Relaxed structures: BaSrZr2O6

In BaSrZr2O6, a fraction x of the Sr atoms was replaced by Ca. Every composition used one cell of 20 atoms with 2 of these sites, and the atoms and the lattice relaxed.

Ba2SrCaZr4O12 (I4/mmm), unstable to distortion according to a learned potential, relaxed in PBE (Quantum ESPRESSO):
{"group": "I4/mmm", "cell": {"a": 5.93, "c": 16.766}, "sites": [["Ba", "4e", 0, 0, 0.251], ["Ca", "2b", 0, 0, 0.5], ["O", "4c", 0, 0.5, 0], ["O", "4d", 0, 0.5, 0.25], ["O", "16m", 0.2489, 0.2489, 0.3794], ["Sr", "2a", 0, 0, 0], ["Zr", "8g", 0, 0.5, 0.1227]]}
